V4ZnC2S (P-6m2)

The starting structure is a calculated one from the Open Quantum Materials Database.

Method
Structure relaxed by r2SCAN in a DFT program. Relaxed separately: the hybrid HSE06.

Computing times, on virtual CPUs of a shared AMD EPYC server
Method | k-points | One run
r2SCAN | 15×15×4 | 50 s on 1 CPU
r2SCAN+SOC | 15×15×4 | 2.2 min on 1 CPU
HSE06 | 12×12×3 | 55 s on 4 CPUs
One run is the wall time to compute the 8-atom cell from scratch, at fixed geometry with those k-points, plus any analysis of its bands, orbitals and charges, which differs between methods.

The formation energy's elemental references include diamond-cubic C and the S8 molecule. The resistivity is only the part that phonons cause in a perfect, ordered crystal, by the Boltzmann equation with harmonic phonons and no thermal expansion. In tests, half of 74 compounds measured 1.1 to 2 times r2SCAN's value, or 1.2 to 2.1 times PBEsol's, in part from their defects. A quarter measured more, carbides often several times as much, and a few about a third less than was computed. With a mean free path under about 3 nm a real metal's resistivity begins to saturate. That is left out, and may be why PBEsol puts titanium's and vanadium's about 25% high. Vanadium's is 60% high in r2SCAN, which makes its coupling too strong. The mean over directions is the inverse of the mean conductivity, and is near a polycrystal's value. HSE06 tends to make a metal's bands too wide and its moments too large, so a GGA is often nearer to measurement.

Structure
The crystal is hexagonal (P-6m2). Its primitive cell in extended XYZ format, in Å:
8
Lattice="3.0149 0 0 -1.5074 2.611 0 0 0 11.7175" pbc="T T T"
C 1.507 0.87 3.1
C 1.507 0.87 8.618
S 0 1.741 5.859
V 0 0 4.229
V 0 0 7.488
V 0 1.741 2.122
V 0 1.741 9.596
Zn 0 0 0

Stability
At 0 K, r2SCAN finds no imaginary vibration in a supercell of 400 atoms, though the machine-learned potential SevenNet-0 finds a vibration that is very soft or unstable.

Properties
Property | Method and value
Formation energy (eV/atom) | r2SCAN gives −0.665, HSE06 gives −0.666
Volume per atom (Å³) | r2SCAN gives 11.53, HSE06 gives 11.33
Resistivity from phonons at 300 K (mean over directions), in μΩ cm | r2SCAN gives 51.0

It has no band gap in r2SCAN, and the states at the Fermi level are mainly V d. It has none in HSE06 either.